Monoclinic Ga2YBN4 from first principles

This crystal was derived from Ga2AlBN4 (Cm; itself made from AlN by substitution) by replacing Al by Y.

How was it computed?
The DFT code relaxed the cell in PBEsol, with the DFT code's soft PAW datasets, plane waves to 420 eV, Gaussian smearing of 0.02 eV. That geometry also served for the hybrid HSEsol.

Computing times, on virtual CPUs of a shared Intel Xeon (Granite Rapids) server
Method | k-points | One run
PBEsol | 9×9×6 | 2.7 min on 1 CPU
HSEsol | 5×5×3 | 4 min on 1 CPU
One run is the wall time to compute the 8-atom cell from scratch, at fixed geometry with those k-points, plus any analysis of its bands, orbitals and charges, which differs between methods.

A machine-learned potential finds that this structure, once disturbed, distorts and gains at least 287 meV per atom. The HSEsol k-mesh misses a band edge, which was reached by a step of 0.10 eV along the PBEsol bands. In PBEsol, the valence edge lies off the points of symmetry and was only roughly located, which at times puts the hole mass 10% or more off.

What does the calculation predict?
Band gap (eV): PBEsol gives 1.12, HSEsol gives 2.31
Formation energy (eV/atom): PBEsol gives −0.520
Volume per atom (Å³): PBEsol gives 11.34
Harmonic-mean electron mass (m_e): PBEsol gives 0.216
Harmonic-mean hole mass (m_e): PBEsol gives 1.41

In PBEsol the gap is indirect; the valence edge is mainly N p. r2SCAN+rVV10 in a DFT program has no result, as it relaxes the crystal to another structure. The machine-learned potential MACE-MPA-0 has no result, as it relaxes the crystal to another structure.

Where are the atoms?
data_Ga2YBN4
_symmetry_space_group_name_H-M 'Cm'
_symmetry_Int_Tables_number 8
_cell_length_a 11.633
_cell_length_b 3.144
_cell_length_c 5.479
_cell_angle_alpha 90
_cell_angle_beta 115.18
_cell_angle_gamma 90
loop_
_atom_site_label
_atom_site_fract_x
_atom_site_fract_y
_atom_site_fract_z
B1 0.9852 0 0.6495
N1 0.0625 0 0.4255
N2 0.8401 0 0.5192
N3 0.5293 0 0.8208
N4 0.3237 0 0.9755
Y1 0.7342 0 0.0764
Ga1 0.2645 0 0.5999
Ga2 0.5005 0 0.1732